Relaxed structures: SrCaTe4

Films of SrCaTe4 with (100) faces were cut to different thicknesses. Each has the bulk's composition, and bare surfaces. The in-plane lattice was held at the bulk's, and all atoms relaxed.

SrCaTe4 (P4/nbm), relaxed in N12 (VASP):
{"group": "P4/nbm", "origin": 2, "cell": {"a": 6.869, "c": 8.128}, "sites": [["Ca", "2b", 0.25, 0.25, 0.5], ["Sr", "2a", 0.25, 0.25, 0], ["Te", "8m", 0.107, 0.607, 0.2628]]}

The (100) surface of SrCaTe4 (P4/nbm), 3.4 Å film, relaxed in HSE06 (VASP):
6
Lattice="6.9425 0 0 0 8.2398 0 0 0 14.9847" pbc="T T F"
Te 5.855 2.15 6.616
Te 1.087 6.09 6.616
Sr 3.471 0 7.492
Ca 3.471 4.12 7.492
Te 1.087 2.15 8.369
Te 5.855 6.09 8.369

The (100) surface of SrCaTe4 (P4/nbm), 3.4 Å film, relaxed in PBEsol (VASP):
6
Lattice="6.8363 0 0 0 8.1434 0 0 0 14.9847" pbc="T T F"
Te 5.761 2.134 6.602
Te 1.075 6.009 6.602
Sr 3.418 0 7.492
Ca 3.418 4.072 7.492
Te 1.075 2.134 8.383
Te 5.761 6.009 8.383

The (100) surface of SrCaTe4 (P4/nbm), 3.4 Å film, relaxed in r2SCAN (VASP):
6
Lattice="6.9749 0 0 0 8.2459 0 0 0 14.9847" pbc="T T F"
Te 5.867 2.152 6.625
Te 1.108 6.094 6.625
Sr 3.487 0 7.492
Ca 3.487 4.123 7.492
Te 1.108 2.152 8.359
Te 5.867 6.094 8.359

The (100) surface of SrCaTe4 (P4/nbm), 3.4 Å film, relaxed in N12 (VASP):
6
Lattice="6.8685 0 0 0 8.128 0 0 0 14.9847" pbc="T T F"
Te 5.792 2.13 6.611
Te 1.077 5.998 6.611
Sr 3.434 0 7.492
Ca 3.434 4.064 7.492
Te 1.077 2.13 8.373
Te 5.792 5.998 8.373

The (100) surface of SrCaTe4 (P4/nbm), 6.8 Å film, relaxed in HSE06 (VASP):
12
Lattice="6.9425 0 0 0 8.2398 0 0 0 18.4028" pbc="T T F"
Te 5.596 2.21 6.343
Te 1.346 6.03 6.343
Sr 3.471 0 7.681
Ca 3.471 4.12 7.841
Te 0.729 2.106 8.188
Te 6.213 6.134 8.188
Te 4.201 2.106 10.215
Te 2.742 6.134 10.215
Ca 0 4.12 10.562
Sr 0 0 10.722
Te 2.125 2.21 12.059
Te 4.818 6.03 12.059

The (100) surface of SrCaTe4 (P4/nbm), 6.8 Å film, relaxed in PBEsol (VASP):
12
Lattice="6.8363 0 0 0 8.1434 0 0 0 18.4028" pbc="T T F"
Te 5.535 2.192 6.373
Te 1.302 5.951 6.373
Sr 3.418 0 7.665
Ca 3.418 4.072 7.823
Te 0.763 2.086 8.251
Te 6.074 6.058 8.251
Te 4.181 2.086 10.152
Te 2.656 6.058 10.152
Ca 0 4.072 10.579
Sr 0 0 10.738
Te 2.117 2.192 12.03
Te 4.72 5.951 12.03

The (100) surface of SrCaTe4 (P4/nbm), 6.8 Å film, relaxed in r2SCAN (VASP):
12
Lattice="6.9749 0 0 0 8.2459 0 0 0 18.4028" pbc="T T F"
Te 5.62 2.212 6.336
Te 1.355 6.033 6.336
Sr 3.487 0 7.676
Ca 3.487 4.123 7.84
Te 0.747 2.107 8.187
Te 6.228 6.139 8.187
Te 4.235 2.107 10.215
Te 2.74 6.139 10.215
Ca 0 4.123 10.562
Sr 0 0 10.727
Te 2.132 2.212 12.067
Te 4.843 6.033 12.067

The (100) surface of SrCaTe4 (P4/nbm), 6.8 Å film, relaxed in N12 (VASP):
12
Lattice="6.8685 0 0 0 8.128 0 0 0 18.4028" pbc="T T F"
Te 5.539 2.191 6.369
Te 1.33 5.937 6.369
Sr 3.434 0 7.674
Ca 3.434 4.064 7.842
Te 0.731 2.08 8.221
Te 6.137 6.048 8.221
Te 4.165 2.08 10.182
Te 2.703 6.048 10.182
Ca 0 4.064 10.56
Sr 0 0 10.728
Te 2.104 2.191 12.034
Te 4.764 5.937 12.034

The (100) surface of SrCaTe4 (P4/nbm), 10.3 Å film, relaxed in HSE06 (VASP):
18
Lattice="6.9425 0 0 0 8.2398 0 0 0 21.8209" pbc="T T F"
Te 5.738 2.192 6.353
Te 1.204 6.048 6.353
Sr 3.471 0 7.557
Ca 3.471 4.12 7.676
Te 0.839 2.136 8.254
Te 6.103 6.104 8.254
Te 4.451 2.131 9.941
Te 2.491 6.109 9.941
Sr 0 0 10.91
Ca 0 4.12 10.91
Te 2.491 2.131 11.88
Te 4.451 6.109 11.88
Te 6.103 2.136 13.567
Te 0.839 6.104 13.567
Ca 3.471 4.12 14.145
Sr 3.471 0 14.264
Te 1.204 2.192 15.468
Te 5.738 6.048 15.468

The (100) surface of SrCaTe4 (P4/nbm), 10.3 Å film, relaxed in PBEsol (VASP):
18
Lattice="6.8363 0 0 0 8.1434 0 0 0 21.8209" pbc="T T F"
Te 5.676 2.174 6.443
Te 1.16 5.969 6.443
Sr 3.418 0 7.566
Ca 3.418 4.072 7.687
Te 0.905 2.121 8.343
Te 5.932 6.022 8.343
Te 4.379 2.103 9.896
Te 2.458 6.04 9.896
Sr 0 0 10.91
Ca 0 4.072 10.91
Te 2.458 2.103 11.925
Te 4.379 6.04 11.925
Te 5.932 2.121 13.478
Te 0.905 6.022 13.478
Ca 3.418 4.072 14.134
Sr 3.418 0 14.255
Te 1.16 2.174 15.378
Te 5.676 5.969 15.378

The (100) surface of SrCaTe4 (P4/nbm), 10.3 Å film, relaxed in r2SCAN (VASP):
18
Lattice="6.9749 0 0 0 8.2459 0 0 0 21.8209" pbc="T T F"
Te 5.764 2.194 6.342
Te 1.211 6.052 6.342
Sr 3.487 0 7.538
Ca 3.487 4.123 7.668
Te 0.864 2.136 8.246
Te 6.111 6.11 8.246
Te 4.471 2.129 9.924
Te 2.504 6.117 9.924
Sr 0 0 10.91
Ca 0 4.123 10.91
Te 2.504 2.129 11.896
Te 4.471 6.117 11.896
Te 6.111 2.136 13.575
Te 0.864 6.11 13.575
Ca 3.487 4.123 14.153
Sr 3.487 0 14.282
Te 1.211 2.194 15.479
Te 5.764 6.052 15.479

The (100) surface of SrCaTe4 (P4/nbm), 10.3 Å film, relaxed in N12 (VASP):
18
Lattice="6.8685 0 0 0 8.128 0 0 0 21.8209" pbc="T T F"
Te 5.686 2.169 6.416
Te 1.183 5.959 6.416
Sr 3.434 0 7.575
Ca 3.434 4.064 7.691
Te 0.869 2.117 8.301
Te 5.999 6.011 8.301
Te 4.396 2.108 9.917
Te 2.472 6.02 9.917
Sr 0 0 10.91
Ca 0 4.064 10.91
Te 2.472 2.108 11.904
Te 4.396 6.02 11.904
Te 5.999 2.117 13.52
Te 0.869 6.011 13.52
Ca 3.434 4.064 14.129
Sr 3.434 0 14.246
Te 1.183 2.169 15.405
Te 5.686 5.959 15.405

The (100) surface of SrCaTe4 (P4/nbm), 13.7 Å film, relaxed in HSE06 (VASP):
24
Lattice="6.9425 0 0 0 8.2398 0 0 0 25.239" pbc="T T F"
Te 5.714 2.194 6.336
Te 1.228 6.046 6.336
Sr 3.471 0 7.531
Ca 3.471 4.12 7.66
Te 0.836 2.133 8.21
Te 6.106 6.107 8.21
Te 4.371 2.125 9.937
Te 2.571 6.115 9.937
Sr 0 0 10.829
Ca 0 4.12 10.794
Te 2.431 2.162 11.908
Te 4.512 6.078 11.908
Te 5.902 2.162 13.331
Te 1.041 6.078 13.331
Sr 3.471 0 14.41
Ca 3.471 4.12 14.445
Te 0.9 2.125 15.302
Te 6.043 6.115 15.302
Te 4.307 2.133 17.029
Te 2.635 6.107 17.029
Ca 0 4.12 17.579
Sr 0 0 17.708
Te 2.243 2.194 18.903
Te 4.699 6.046 18.903

The (100) surface of SrCaTe4 (P4/nbm), 13.7 Å film, relaxed in PBEsol (VASP):
24
Lattice="6.8363 0 0 0 8.1434 0 0 0 25.239" pbc="T T F"
Te 5.647 2.174 6.462
Te 1.189 5.97 6.462
Sr 3.418 0 7.58
Ca 3.418 4.072 7.706
Te 0.904 2.117 8.325
Te 5.932 6.026 8.325
Te 4.308 2.1 9.937
Te 2.528 6.043 9.937
Ca 0 4.072 10.83
Sr 0 0 10.862
Te 2.371 2.144 11.963
Te 4.466 6 11.963
Te 5.789 2.144 13.276
Te 1.047 6 13.276
Sr 3.418 0 14.377
Ca 3.418 4.072 14.409
Te 0.89 2.1 15.302
Te 5.946 6.043 15.302
Te 4.322 2.117 16.914
Te 2.514 6.026 16.914
Ca 0 4.072 17.533
Sr 0 0 17.659
Te 2.229 2.174 18.777
Te 4.608 5.97 18.777

The (100) surface of SrCaTe4 (P4/nbm), 13.7 Å film, relaxed in r2SCAN (VASP):
24
Lattice="6.9749 0 0 0 8.2459 0 0 0 25.239" pbc="T T F"
Te 5.741 2.194 6.327
Te 1.234 6.052 6.327
Sr 3.487 0 7.515
Ca 3.487 4.123 7.646
Te 0.863 2.135 8.202
Te 6.112 6.111 8.202
Te 4.394 2.125 9.918
Te 2.581 6.121 9.918
Sr 0 0 10.824
Ca 0 4.123 10.796
Te 2.439 2.16 11.913
Te 4.536 6.086 11.913
Te 5.926 2.16 13.326
Te 1.049 6.086 13.326
Sr 3.487 0 14.415
Ca 3.487 4.123 14.443
Te 0.907 2.125 15.321
Te 6.068 6.121 15.321
Te 4.351 2.135 17.038
Te 2.624 6.111 17.038
Ca 0 4.123 17.593
Sr 0 0 17.724
Te 2.253 2.194 18.912
Te 4.722 6.052 18.912

The (100) surface of SrCaTe4 (P4/nbm), 13.7 Å film, relaxed in N12 (VASP):
24
Lattice="6.8685 0 0 0 8.128 0 0 0 25.239" pbc="T T F"
Te 5.66 2.17 6.423
Te 1.209 5.958 6.423
Sr 3.434 0 7.573
Ca 3.434 4.064 7.698
Te 0.867 2.112 8.277
Te 6.001 6.016 8.277
Te 4.323 2.102 9.94
Te 2.546 6.026 9.94
Ca 0 4.064 10.818
Sr 0 0 10.855
Te 2.396 2.145 11.936
Te 4.473 5.983 11.936
Te 5.83 2.145 13.303
Te 1.039 5.983 13.303
Sr 3.434 0 14.384
Ca 3.434 4.064 14.422
Te 0.888 2.102 15.299
Te 5.98 6.026 15.299
Te 4.302 2.112 16.962
Te 2.567 6.016 16.962
Ca 0 4.064 17.541
Sr 0 0 17.666
Te 2.225 2.17 18.816
Te 4.643 5.958 18.816
